Relaxed structures: ScIn2AlN4

Biaxial strain was applied to ScIn2AlN4 in the (0001) plane. Positive strain is tensile. The atoms and the rest of the lattice relaxed, so that the only stress is the imposed one.

ScIn2AlN4 (R-3m), relaxed in vdW-DF-cx (SIESTA):
{"group": "R-3m", "cell": {"a": 3.188, "c": 31.142}, "sites": [["Al", "3b", 0, 0, 0.5], ["In", "6c", 0, 0, 0.2483], ["N", "6c", 0, 0, 0.1313], ["N", "6c", 0, 0, 0.3733], ["Sc", "3a", 0, 0, 0]]}

ScIn2AlN4 (R-3m), +1.2% biaxial strain in the (0001) plane, relaxed in PBEsol (Quantum ESPRESSO):
{"group": "R-3m", "cell": {"a": 3.201, "c": 30.679}, "sites": [["Al", "3b", 0, 0, 0.5], ["In", "6c", 0, 0, 0.2483], ["N", "6c", 0, 0, 0.1309], ["N", "6c", 0, 0, 0.3737], ["Sc", "3a", 0, 0, 0]]}

ScIn2AlN4 (R-3m), +1.2% biaxial strain in the (0001) plane, relaxed in LDA (VASP):
{"group": "R-3m", "cell": {"a": 3.181, "c": 30.474}, "sites": [["Al", "3b", 0, 0, 0.5], ["In", "6c", 0, 0, 0.2483], ["N", "6c", 0, 0, 0.131], ["N", "6c", 0, 0, 0.3738], ["Sc", "3a", 0, 0, 0]]}

ScIn2AlN4 (R-3m), +1.2% biaxial strain in the (0001) plane, relaxed in r2SCAN (VASP):
{"group": "R-3m", "cell": {"a": 3.212, "c": 30.875}, "sites": [["Al", "3b", 0, 0, 0.5], ["In", "6c", 0, 0, 0.2479], ["N", "6c", 0, 0, 0.1312], ["N", "6c", 0, 0, 0.3742], ["Sc", "3a", 0, 0, 0]]}

ScIn2AlN4 (R-3m), +1.2% biaxial strain in the (0001) plane, relaxed in OFR2 (VASP):
{"group": "R-3m", "cell": {"a": 3.209, "c": 30.783}, "sites": [["Al", "3b", 0, 0, 0.5], ["In", "6c", 0, 0, 0.2482], ["N", "6c", 0, 0, 0.1311], ["N", "6c", 0, 0, 0.3739], ["Sc", "3a", 0, 0, 0]]}

ScIn2AlN4 (R-3m), +1.2% biaxial strain in the (0001) plane, relaxed in vdW-DF-cx (SIESTA):
{"group": "R-3m", "cell": {"a": 3.226, "c": 30.966}, "sites": [["Al", "3b", 0, 0, 0.5], ["In", "6c", 0, 0, 0.2484], ["N", "6c", 0, 0, 0.1312], ["N", "6c", 0, 0, 0.3732], ["Sc", "3a", 0, 0, 0]]}

ScIn2AlN4 (R-3m), +2.4% biaxial strain in the (0001) plane, relaxed in PBEsol (Quantum ESPRESSO):
{"group": "R-3m", "cell": {"a": 3.239, "c": 30.503}, "sites": [["Al", "3b", 0, 0, 0.5], ["In", "6c", 0, 0, 0.2484], ["N", "6c", 0, 0, 0.1308], ["N", "6c", 0, 0, 0.3737], ["Sc", "3a", 0, 0, 0]]}

ScIn2AlN4 (R-3m), +2.4% biaxial strain in the (0001) plane, relaxed in LDA (VASP):
{"group": "R-3m", "cell": {"a": 3.219, "c": 30.289}, "sites": [["Al", "3b", 0, 0, 0.5], ["In", "6c", 0, 0, 0.2484], ["N", "6c", 0, 0, 0.1309], ["N", "6c", 0, 0, 0.3737], ["Sc", "3a", 0, 0, 0]]}

ScIn2AlN4 (R-3m), +2.4% biaxial strain in the (0001) plane, relaxed in r2SCAN (VASP):
{"group": "R-3m", "cell": {"a": 3.25, "c": 30.711}, "sites": [["Al", "3b", 0, 0, 0.5], ["In", "6c", 0, 0, 0.248], ["N", "6c", 0, 0, 0.1311], ["N", "6c", 0, 0, 0.3741], ["Sc", "3a", 0, 0, 0]]}

ScIn2AlN4 (R-3m), +2.4% biaxial strain in the (0001) plane, relaxed in OFR2 (VASP):
{"group": "R-3m", "cell": {"a": 3.247, "c": 30.613}, "sites": [["Al", "3b", 0, 0, 0.5], ["In", "6c", 0, 0, 0.2482], ["N", "6c", 0, 0, 0.131], ["N", "6c", 0, 0, 0.3738], ["Sc", "3a", 0, 0, 0]]}

ScIn2AlN4 (R-3m), +2.4% biaxial strain in the (0001) plane, relaxed in vdW-DF-cx (SIESTA):
{"group": "R-3m", "cell": {"a": 3.264, "c": 30.794}, "sites": [["Al", "3b", 0, 0, 0.5], ["In", "6c", 0, 0, 0.2485], ["N", "6c", 0, 0, 0.1311], ["N", "6c", 0, 0, 0.3731], ["Sc", "3a", 0, 0, 0]]}

ScIn2AlN4 (R-3m), +3.6% biaxial strain in the (0001) plane, relaxed in PBEsol (Quantum ESPRESSO):
{"group": "R-3m", "cell": {"a": 3.277, "c": 30.327}, "sites": [["Al", "3b", 0, 0, 0.5], ["In", "6c", 0, 0, 0.2484], ["N", "6c", 0, 0, 0.1308], ["N", "6c", 0, 0, 0.3736], ["Sc", "3a", 0, 0, 0]]}

ScIn2AlN4 (R-3m), +3.6% biaxial strain in the (0001) plane, relaxed in LDA (VASP):
{"group": "R-3m", "cell": {"a": 3.256, "c": 30.106}, "sites": [["Al", "3b", 0, 0, 0.5], ["In", "6c", 0, 0, 0.2485], ["N", "6c", 0, 0, 0.1308], ["N", "6c", 0, 0, 0.3736], ["Sc", "3a", 0, 0, 0]]}

ScIn2AlN4 (R-3m), +3.6% biaxial strain in the (0001) plane, relaxed in r2SCAN (VASP):
{"group": "R-3m", "cell": {"a": 3.288, "c": 30.547}, "sites": [["Al", "3b", 0, 0, 0.5], ["In", "6c", 0, 0, 0.2481], ["N", "6c", 0, 0, 0.131], ["N", "6c", 0, 0, 0.3741], ["Sc", "3a", 0, 0, 0]]}

ScIn2AlN4 (R-3m), +3.6% biaxial strain in the (0001) plane, relaxed in OFR2 (VASP):
{"group": "R-3m", "cell": {"a": 3.285, "c": 30.443}, "sites": [["Al", "3b", 0, 0, 0.5], ["In", "6c", 0, 0, 0.2483], ["N", "6c", 0, 0, 0.1309], ["N", "6c", 0, 0, 0.3738], ["Sc", "3a", 0, 0, 0]]}

ScIn2AlN4 (R-3m), +3.6% biaxial strain in the (0001) plane, relaxed in vdW-DF-cx (SIESTA):
{"group": "R-3m", "cell": {"a": 3.303, "c": 30.622}, "sites": [["Al", "3b", 0, 0, 0.5], ["In", "6c", 0, 0, 0.2486], ["N", "6c", 0, 0, 0.131], ["N", "6c", 0, 0, 0.3731], ["Sc", "3a", 0, 0, 0]]}

ScIn2AlN4 (R-3m), +3.6% biaxial strain in the (0001) plane, other dimensions held, relaxed in PBEsol (Quantum ESPRESSO):
{"group": "R-3m", "cell": {"a": 3.277, "c": 30.857}, "sites": [["Al", "3b", 0, 0, 0.5], ["In", "6c", 0, 0, 0.2485], ["N", "6c", 0, 0, 0.1307], ["N", "6c", 0, 0, 0.3736], ["Sc", "3a", 0, 0, 0]]}

ScIn2AlN4 (R-3m), +3.6% biaxial strain in the (0001) plane, other dimensions held, relaxed in LDA (VASP):
{"group": "R-3m", "cell": {"a": 3.256, "c": 30.661}, "sites": [["Al", "3b", 0, 0, 0.5], ["In", "6c", 0, 0, 0.2485], ["N", "6c", 0, 0, 0.1308], ["N", "6c", 0, 0, 0.3736], ["Sc", "3a", 0, 0, 0]]}

ScIn2AlN4 (R-3m), +3.6% biaxial strain in the (0001) plane, other dimensions held, relaxed in r2SCAN (VASP):
{"group": "R-3m", "cell": {"a": 3.288, "c": 31.041}, "sites": [["Al", "3b", 0, 0, 0.5], ["In", "6c", 0, 0, 0.2481], ["N", "6c", 0, 0, 0.131], ["N", "6c", 0, 0, 0.3741], ["Sc", "3a", 0, 0, 0]]}

ScIn2AlN4 (R-3m), +3.6% biaxial strain in the (0001) plane, other dimensions held, relaxed in OFR2 (VASP):
{"group": "R-3m", "cell": {"a": 3.285, "c": 30.957}, "sites": [["Al", "3b", 0, 0, 0.5], ["In", "6c", 0, 0, 0.2483], ["N", "6c", 0, 0, 0.1309], ["N", "6c", 0, 0, 0.3737], ["Sc", "3a", 0, 0, 0]]}

ScIn2AlN4 (R-3m), +3.6% biaxial strain in the (0001) plane, other dimensions held, relaxed in vdW-DF-cx (SIESTA):
{"group": "R-3m", "cell": {"a": 3.303, "c": 31.143}, "sites": [["Al", "3b", 0, 0, 0.5], ["In", "6c", 0, 0, 0.2486], ["N", "6c", 0, 0, 0.131], ["N", "6c", 0, 0, 0.373], ["Sc", "3a", 0, 0, 0]]}
